Relaxed structures: LaInF6

In LaInF6, one F atom in 24 was replaced by O, S or Cl. All runs used one cell of 32 atoms, in which the atoms and the lattice relaxed.

LaInF6 (Fm-3m), relaxed in r2SCAN+rVV10:
{"group": "Fm-3m", "cell": {"a": 8.793}, "sites": [["F", "24e", 0, 0, 0.2644], ["In", "4b", 0, 0, 0.5], ["La", "4a", 0, 0, 0]]}

O substituting for F in LaInF6 (Fm-3m), 1 in 24, spin-polarized, relaxed in r2SCAN:
{"group": "P4mm", "cell": {"a": 8.818, "c": 8.852}, "sites": [["F", "1a", 0, 0, 0.2636], ["F", "1a", 0, 0, 0.7346], ["F", "1b", 0.5, 0.5, 0.2701], ["F", "2c", 0, 0.5, 0.2345], ["F", "2c", 0, 0.5, 0.7642], ["F", "4e", 0, 0.2354, 0.4992], ["F", "4e", 0, 0.2645, 0.9993], ["F", "4f", 0.2357, 0.5, 0.0004], ["F", "4f", 0.2632, 0.5, 0.4979], ["In", "1a", 0, 0, 0.4991], ["In", "1b", 0.5, 0.5, 0.5026], ["In", "2c", 0, 0.5, 0.9993], ["La", "1a", 0, 0, 0.9991], ["La", "1b", 0.5, 0.5, 0.0106], ["La", "2c", 0, 0.5, 0.4993], ["O", "1b", 0.5, 0.5, 0.7385]]}

O substituting for F in LaInF6 (Fm-3m), 1 in 24, spin-polarized, relaxed in PBEsol:
{"group": "P4mm", "cell": {"a": 8.788, "c": 8.816}, "sites": [["F", "1a", 0, 0, 0.2625], ["F", "1a", 0, 0, 0.7363], ["F", "1b", 0.5, 0.5, 0.2691], ["F", "2c", 0, 0.5, 0.2356], ["F", "2c", 0, 0.5, 0.7628], ["F", "4e", 0, 0.2367, 0.4995], ["F", "4e", 0, 0.2632, 0.9994], ["F", "4f", 0.2371, 0.5, 0.9999], ["F", "4f", 0.2618, 0.5, 0.498], ["In", "1a", 0, 0, 0.4994], ["In", "1b", 0.5, 0.5, 0.5031], ["In", "2c", 0, 0.5, 0.9992], ["La", "1a", 0, 0, 0.9994], ["La", "1b", 0.5, 0.5, 0.0102], ["La", "2c", 0, 0.5, 0.4992], ["O", "1b", 0.5, 0.5, 0.7393]]}

O substituting for F in LaInF6 (Fm-3m), 1 in 24, spin-polarized, relaxed in r2SCAN+rVV10:
{"group": "P4mm", "cell": {"a": 8.797, "c": 8.832}, "sites": [["F", "1a", 0, 0, 0.2637], ["F", "1a", 0, 0, 0.7348], ["F", "1b", 0.5, 0.5, 0.2703], ["F", "2c", 0, 0.5, 0.2345], ["F", "2c", 0, 0.5, 0.764], ["F", "4e", 0, 0.2355, 0.4993], ["F", "4e", 0, 0.2644, 0.9993], ["F", "4f", 0.2357, 0.5, 0.0002], ["F", "4f", 0.2632, 0.5, 0.4978], ["In", "1a", 0, 0, 0.4992], ["In", "1b", 0.5, 0.5, 0.5028], ["In", "2c", 0, 0.5, 0.9992], ["La", "1a", 0, 0, 0.9992], ["La", "1b", 0.5, 0.5, 0.0108], ["La", "2c", 0, 0.5, 0.4992], ["O", "1b", 0.5, 0.5, 0.7388]]}

S substituting for F in LaInF6 (Fm-3m), 1 in 24, spin-polarized, relaxed in r2SCAN (doubtful: the cells may differ in a second way, such as a distortion that only some of them made, so their differences needn't come from the stated change):
32
Lattice="-0.0895 -0.2254 8.6501 8.6088 -0.103 -0.0917 -0.1007 8.647 -0.2255" pbc="T T T"
In 8.556 4.31 -0.188
F 8.198 6.336 -0.236
F 3.962 2.005 -0.076
In 4.341 -0.027 -0.017
F 0.32 2.384 -0.038
La 0.045 0.083 0.091
F 6.36 0.328 0.338
F 1.977 4.709 0.285
F 8.072 4.307 1.843
F 3.869 8.54 1.79
F 4.828 4.317 2.096
F 0.32 -0.023 2.392
S 2.082 3.069 3.08
F 6.457 8.015 3.757
In 4.097 4.079 4.089
F 3.68 6.148 4.073
La 4.174 8.447 4.083
La 8.189 4.15 4.173
F 0.235 6.485 4.212
F 4.841 2.087 4.309
In -0.042 -0.105 4.422
F 8.082 1.822 4.353
F 1.988 0.277 4.716
F 6.018 4.653 4.663
F 8.115 8.365 6.132
F 3.683 4.044 6.16
F 0.233 4.225 6.497
F 4.613 -0.229 6.598
F 6.458 3.736 8.034
F 2.117 8.08 8.096
F 4.518 6.361 8.405
La 4.175 4.072 8.46

S substituting for F in LaInF6 (Fm-3m), 1 in 24, spin-polarized, relaxed in PBEsol:
32
Lattice="-0.0723 -0.1022 8.7195 8.7624 -0.076 -0.0746 -0.0737 8.719 -0.1022" pbc="T T T"
In 8.721 4.368 -0.089
F 8.696 6.428 -0.113
F 2.31 0.005 0.016
In 4.388 -0.01 -0.003
F 6.466 0.014 0.016
F 4.362 2.058 -0.037
F -0.006 2.382 0.036
La 0.01 0.082 0.089
F 2.032 4.448 0.258
F 8.348 4.414 1.975
F 4.367 -0.053 2.065
F 4.834 4.409 2.132
F -0.009 0.036 2.388
S 2.164 3.236 3.241
In 4.225 4.174 4.181
F 3.913 6.274 4.209
F 6.592 8.269 4.246
La 8.425 4.288 4.296
F 0.175 6.615 4.336
La 4.282 8.576 4.254
In 8.723 -0.097 4.376
F 8.351 1.968 4.428
F 4.836 2.126 4.409
F 2.034 0.251 4.451
F 6.216 4.613 4.619
F 3.914 4.196 6.281
F 8.704 -0.126 6.436
F 4.259 8.582 6.545
F 0.174 4.335 6.622
F 6.592 4.234 8.277
La 4.281 4.247 8.583
F 4.263 6.538 8.579

Cl substituting for F in LaInF6 (Fm-3m), 1 in 24, relaxed in r2SCAN (doubtful: the cells may differ in a second way, such as a distortion that only some of them made, so their differences needn't come from the stated change):
32
Lattice="-0.0533 -0.1909 8.6474 8.623 -0.0443 -0.0544 -0.0431 8.6477 -0.1909" pbc="T T T"
La 4.294 4.337 -0.083
F 4.628 6.628 -0.132
In 4.312 0.015 0.014
La 8.622 -0.01 -0.023
F 3.947 2.051 -0.028
F 0.332 2.331 -0.047
F 1.99 4.729 0.163
F 6.336 0.359 0.353
F 8.142 4.309 1.838
F 3.945 -0.011 2.05
F 0.286 8.576 2.136
F 4.953 4.34 2.196
Cl 2.255 3.238 3.228
F 6.515 8.085 3.778
F 3.826 6.23 4.13
In 8.538 8.466 4.113
In 4.284 4.194 4.193
La 8.324 4.168 4.151
F 0.278 6.457 4.184
La 4.289 -0.084 4.336
F 8.135 1.854 4.263
F 4.944 2.195 4.353
F 1.984 0.172 4.725
F 6.202 4.751 4.751
F 8.165 8.442 6.142
F 3.823 4.143 6.229
F 0.275 4.159 6.451
F 4.62 -0.149 6.626
F 6.51 3.785 8.077
F 2.19 8.141 8.14
In 8.534 4.127 8.449
F 8.163 6.156 8.393

Cl substituting for F in LaInF6 (Fm-3m), 1 in 24, relaxed in PBEsol:
32
Lattice="-0.0381 -0.0693 8.7181 8.7842 -0.0395 -0.0393 -0.0384 8.7176 -0.0693" pbc="T T T"
In 8.751 4.363 -0.075
F 8.72 6.424 -0.091
F 2.297 0.003 0.006
In 4.376 0.009 0.008
F 6.457 0.028 0.023
La 8.771 0.002 0.003
F 4.35 2.078 0.008
F 0.002 2.34 0.015
F 2.048 4.435 0.16
F 8.392 4.385 1.988
F 4.354 -0.008 2.077
F 4.925 4.407 2.216
F -0.004 0.002 2.34
Cl 2.289 3.418 3.417
In 4.391 4.263 4.261
La 8.546 4.297 4.299
F 4.033 6.333 4.26
F 0.197 6.599 4.321
F 6.644 8.326 4.273
In 8.712 8.641 4.294
La 4.337 8.661 4.297
F 2.048 0.16 4.43
F 8.391 1.986 4.378
F 4.929 2.217 4.394
F 6.364 4.707 4.707
F 4.034 4.251 6.332
F 8.724 -0.083 6.425
F 0.196 4.311 6.6
F 4.357 -0.056 6.657
F 6.644 4.267 8.328
F 4.323 6.589 8.641
La 4.338 4.298 8.659
